Pt8Si (I4/mmm)

This crystal was built from Pd8Si (I4/mmm) by replacing Pd by Pt.

Structure relaxed by r2SCAN in the program VASP. Relaxed separately: the machine-learned potential PET-MAD-S 1.6 and SOGGA (VASP).

Computing times, on virtual CPUs of a shared Intel Xeon server
Method | k-points | One run
r2SCAN (VASP) | 9×9×9 | 3 min on 4 CPUs
SOGGA (VASP) | 9×9×9 | 2.3 min on 2 CPUs
PET-MAD-S 1.6 | n/a | under 1 s on 1 CPU
One run is the wall time to compute the 9-atom cell from scratch, at fixed geometry with those k-points, plus any analysis of its bands, orbitals and charges, which differs between methods.

A machine-learned potential finds that this structure, once disturbed, distorts and gains at least 11 meV per atom. SOGGA is a GGA for solids, which keeps the gradient expansion to second order. The density of states is a broadened average over interpolated bands, and can be 20% or more from the value at the Fermi level itself.

The crystal is tetragonal (I4/mmm). Its primitive cell in extended XYZ format, in Å:
9
Lattice="-4.1372 4.1372 1.9682 4.1372 -4.1372 1.9682 4.1372 4.1372 -1.9682" pbc="T T T"
Si 0 0 0
Pt 2.799 2.799 0
Pt 1.338 1.338 1.968
Pt 1.338 -1.338 1.968
Pt -1.338 1.338 1.968
Pt 2.709 0 0
Pt 5.566 0 0
Pt 0 2.709 0
Pt 0 5.566 0

Formation energy (eV/atom): r2SCAN gives −0.154, PET-MAD-S 1.6 gives −0.141, SOGGA gives −0.198
Volume per atom (Å³): r2SCAN gives 14.97, PET-MAD-S 1.6 gives 15.01, SOGGA gives 14.53
Bulk modulus (GPa): PET-MAD-S 1.6 gives 222
Density of states within 0.4 eV of E_F (states/eV per atom): r2SCAN gives 0.85, SOGGA gives 0.87

It has no band gap in r2SCAN, and the states at the Fermi level are mainly Pt d.

At 0 K, PET-MAD-S 1.6 finds it unstable, with imaginary vibration at the zone centre (down to 73i cm⁻¹).